Relaxed structures: PtZrSSe3

Biaxial strain was applied to a sheet of PtZrSSe3 in its plane. Positive strain is tensile. Only the atoms relaxed in the strained cells.

A sheet of PtZrSSe3, relaxed in PBEsol (VASP):
6
Lattice="6.0225 0 0 0 3.6796 0 0 0 16.1612" pbc="T T F"
S 5.012 1.84 6.443
Se 2.198 0 6.753
Zr 5.722 0 7.965
Pt 3.192 1.84 8.127
Se 1.068 1.84 9.469
Se 3.888 0 9.756

A sheet of PtZrSSe3, -1.5% biaxial strain in its plane, relaxed in PBEsol (VASP):
6
Lattice="5.9319 0 0 0 3.6244 0 0 0 16.1612" pbc="T T F"
S 4.943 1.812 6.419
Se 2.16 0 6.72
Zr 5.636 0 7.969
Pt 3.147 1.812 8.125
Se 1.047 1.812 9.499
Se 3.83 0 9.781

A sheet of PtZrSSe3, -0.75% biaxial strain in its plane, relaxed in PBEsol (VASP):
6
Lattice="5.9771 0 0 0 3.652 0 0 0 16.1612" pbc="T T F"
S 4.977 1.826 6.431
Se 2.179 0 6.737
Zr 5.678 0 7.967
Pt 3.17 1.826 8.126
Se 1.057 1.826 9.484
Se 3.859 0 9.769

A sheet of PtZrSSe3, +0.75% biaxial strain in its plane, relaxed in PBEsol (VASP):
6
Lattice="6.0674 0 0 0 3.7072 0 0 0 16.1612" pbc="T T F"
S 5.046 1.854 6.455
Se 2.217 0 6.767
Zr 5.765 0 7.964
Pt 3.213 1.854 8.128
Se 1.078 1.854 9.455
Se 3.917 0 9.744

A sheet of PtZrSSe3, +1.5% biaxial strain in its plane, relaxed in PBEsol (VASP):
6
Lattice="6.1126 0 0 0 3.7348 0 0 0 16.1612" pbc="T T F"
S 5.081 1.867 6.469
Se 2.236 0 6.781
Zr 5.81 0 7.962
Pt 3.233 1.867 8.129
Se 1.089 1.867 9.442
Se 3.946 0 9.731
